Relaxed structures: SiAs2

Sheets with different numbers of (010) layers were taken from layered SiAs2, stacked as in the bulk. Each sheet stands free in vacuum, and its atoms and in-plane lattice relaxed.

SiAs2 (Pbam), relaxed in HSE06+D3 (VASP):
{"group": "Pbam", "cell": {"a": 10.302, "b": 15.127, "c": 3.633}, "sites": [["As", "4g", 0.1651, 0.2986, 0], ["As", "4g", 0.2361, 0.5502, 0], ["As", "4h", 0.0471, 0.8865, 0.5], ["As", "4h", 0.1078, 0.6171, 0.5], ["Si", "4g", 0.0883, 0.1521, 0], ["Si", "4h", 0.1947, 0.7661, 0.5]]}

A sheet of SiAs2 (Pbam), 1 layer, relaxed in HSE06+D3 (VASP):
12
Lattice="10.3987 0 0 0 3.6286 0 0 0 19.2718" pbc="T T F"
As 2.698 0 6.665
As 9.925 1.814 7.571
As 4.029 1.814 7.662
Si 0.899 0 8.213
As 6.911 0 8.845
Si 8.353 1.814 9.349
Si 3.153 1.814 9.923
As 1.712 0 10.426
Si 6.098 0 11.059
As 9.228 1.814 11.61
As 4.726 1.814 11.701
As 7.897 0 12.607

A sheet of SiAs2 (Pbam), 1 layer, relaxed in rVV10 (our DFT code):
12
Lattice="10.3933 0 0 0 3.7198 0 0 0 19.2718" pbc="T T F"
As 2.757 0 6.601
As 9.884 1.86 7.466
As 4.097 1.86 7.667
Si 0.882 0 8.126
As 6.847 0 8.866
Si 8.33 1.86 9.32
Si 3.133 1.86 9.952
As 1.65 0 10.406
Si 6.079 0 11.146
As 9.294 1.86 11.605
As 4.688 1.86 11.805
As 7.953 0 12.671

A sheet of SiAs2 (Pbam), 1 layer, relaxed in r2SCAN+D3(BJ) (our DFT code):
12
Lattice="10.3608 0 0 0 3.6413 0 0 0 19.2718" pbc="T T F"
As 2.697 0 6.659
As 9.883 1.821 7.559
As 4.027 1.821 7.665
Si 0.89 0 8.198
As 6.876 0 8.856
Si 8.321 1.821 9.344
Si 3.14 1.821 9.927
As 1.696 0 10.416
Si 6.07 0 11.073
As 9.208 1.821 11.607
As 4.703 1.821 11.713
As 7.878 0 12.613

A sheet of SiAs2 (Pbam), 2 layers, relaxed in HSE06+D3 (VASP):
24
Lattice="10.3494 0 0 0 3.6299 0 0 0 26.7713" pbc="T T F"
As 2.695 0 6.595
As 9.865 1.815 7.515
As 4.022 1.815 7.598
Si 0.894 0 8.14
As 6.885 0 8.833
Si 8.331 1.815 9.327
Si 3.136 1.815 9.855
As 1.694 0 10.357
Si 6.08 0 11.046
As 4.691 1.815 11.647
As 9.215 1.815 11.585
As 7.887 0 12.59
As 2.462 0 14.181
As 5.658 1.815 15.124
As 1.135 1.815 15.186
Si 4.269 0 15.725
As 8.655 0 16.414
Si 7.213 1.815 16.916
Si 2.019 1.815 17.445
As 3.464 0 17.938
Si 9.455 0 18.631
As 6.327 1.815 19.173
As 0.484 1.815 19.256
As 7.655 0 20.176

A sheet of SiAs2 (Pbam), 2 layers, relaxed in rVV10 (our DFT code):
24
Lattice="10.3357 0 0 0 3.7302 0 0 0 26.7713" pbc="T T F"
As 2.696 0 6.558
As 9.752 1.865 7.457
As 4.032 1.865 7.631
Si 0.82 0 8.083
As 6.78 0 8.924
Si 8.266 1.865 9.367
Si 3.054 1.865 9.909
As 1.574 0 10.367
Si 6.014 0 11.198
As 9.239 1.865 11.654
As 4.589 1.865 11.781
As 7.898 0 12.73
As 2.437 0 14.041
As 5.746 1.865 14.99
As 1.096 1.865 15.117
Si 4.322 0 15.573
As 8.761 0 16.404
Si 7.281 1.865 16.862
Si 2.07 1.865 17.404
As 3.556 0 17.847
Si 9.515 0 18.688
As 6.304 1.865 19.14
As 0.583 1.865 19.314
As 7.64 0 20.213

A sheet of SiAs2 (Pbam), 2 layers, relaxed in r2SCAN+D3(BJ) (our DFT code):
24
Lattice="10.2522 0 0 0 3.6459 0 0 0 26.7713" pbc="T T F"
As 2.68 0 6.627
As 9.738 1.823 7.548
As 4 1.823 7.646
Si 0.865 0 8.157
As 6.795 0 8.931
Si 8.246 1.823 9.395
Si 3.091 1.823 9.902
As 1.646 0 10.38
Si 6.009 0 11.15
As 4.614 1.823 11.723
As 9.156 1.823 11.652
As 7.836 0 12.677
As 2.416 0 14.094
As 5.638 1.823 15.049
As 1.096 1.823 15.119
Si 4.243 0 15.621
As 8.606 0 16.391
Si 7.161 1.823 16.869
Si 2.006 1.823 17.377
As 3.457 0 17.841
Si 9.388 0 18.615
As 6.253 1.823 19.125
As 0.514 1.823 19.224
As 7.573 0 20.144

A sheet of SiAs2 (Pbam), 3 layers, relaxed in HSE06+D3 (VASP):
36
Lattice="10.3391 0 0 0 3.6306 0 0 0 34.2708" pbc="T T F"
As 2.697 0 6.6
As 9.855 1.815 7.519
As 4.022 1.815 7.605
Si 0.895 0 8.144
As 6.88 0 8.841
Si 8.326 1.815 9.334
Si 3.133 1.815 9.86
As 1.691 0 10.362
Si 6.077 0 11.054
As 9.211 1.815 11.591
As 4.687 1.815 11.653
As 7.884 0 12.597
As 2.454 0 14.121
As 1.127 1.815 15.126
As 5.652 1.815 15.079
Si 4.258 0 15.667
As 8.628 0 16.389
Si 7.185 1.815 16.89
Si 2.015 1.815 17.38
As 3.458 0 17.881
Si 9.428 0 18.603
As 6.296 1.815 19.145
As 0.483 1.815 19.192
As 7.623 0 20.15
As 2.715 0 21.673
As 9.857 1.815 22.618
As 4.041 1.815 22.68
Si 0.907 0 23.217
As 6.861 0 23.909
Si 8.302 1.815 24.411
Si 3.156 1.815 24.937
As 1.711 0 25.43
Si 6.064 0 26.127
As 9.192 1.815 26.666
As 4.686 1.815 26.752
As 7.866 0 27.671

A sheet of SiAs2 (Pbam), 3 layers, relaxed in rVV10 (our DFT code):
36
Lattice="10.3146 0 0 0 3.7347 0 0 0 34.2708" pbc="T T F"
As 2.715 0 6.551
As 9.751 1.867 7.451
As 4.05 1.867 7.624
Si 0.84 0 8.074
As 6.785 0 8.928
Si 8.271 1.867 9.367
Si 3.072 1.867 9.903
As 1.592 0 10.358
Si 6.026 0 11.203
As 9.248 1.867 11.652
As 4.601 1.867 11.781
As 7.912 0 12.734
As 2.438 0 14.011
As 5.753 1.867 14.986
As 1.099 1.867 15.091
Si 4.321 0 15.546
As 8.724 0 16.446
Si 7.239 1.867 16.9
Si 2.082 1.867 17.371
As 3.566 0 17.825
Si 9.478 0 18.725
As 6.256 1.867 19.18
As 0.596 1.867 19.285
As 7.595 0 20.259
As 2.755 0 21.537
As 9.758 1.867 22.49
As 4.09 1.867 22.619
Si 0.869 0 23.068
As 6.75 0 23.912
Si 8.229 1.867 24.368
Si 3.114 1.867 24.904
As 1.628 0 25.343
Si 5.997 0 26.197
As 9.208 1.867 26.647
As 4.593 1.867 26.82
As 7.873 0 27.72

A sheet of SiAs2 (Pbam), 3 layers, relaxed in r2SCAN+D3(BJ) (our DFT code):
36
Lattice="10.1987 0 0 0 3.6477 0 0 0 34.2708" pbc="T T F"
As 2.703 0 6.624
As 9.696 1.824 7.542
As 4.017 1.824 7.651
Si 0.879 0 8.143
As 6.772 0 8.95
Si 8.225 1.824 9.405
Si 3.095 1.824 9.904
As 1.647 0 10.37
Si 5.998 0 11.173
As 4.6 1.824 11.739
As 9.145 1.824 11.661
As 7.83 0 12.694
As 2.36 0 14.07
As 1.044 1.824 15.102
As 5.595 1.824 15.05
Si 4.189 0 15.596
As 8.515 0 16.453
Si 7.064 1.824 16.916
Si 1.965 1.824 17.355
As 3.416 0 17.818
Si 9.288 0 18.675
As 0.496 1.824 19.221
As 6.143 1.824 19.169
As 7.459 0 20.201
As 2.731 0 21.577
As 9.7 1.824 22.532
As 4.046 1.824 22.61
Si 0.899 0 23.098
As 6.747 0 23.901
Si 8.194 1.824 24.367
Si 3.126 1.824 24.866
As 1.673 0 25.321
Si 5.979 0 26.127
As 9.116 1.824 26.62
As 4.597 1.824 26.729
As 7.802 0 27.647
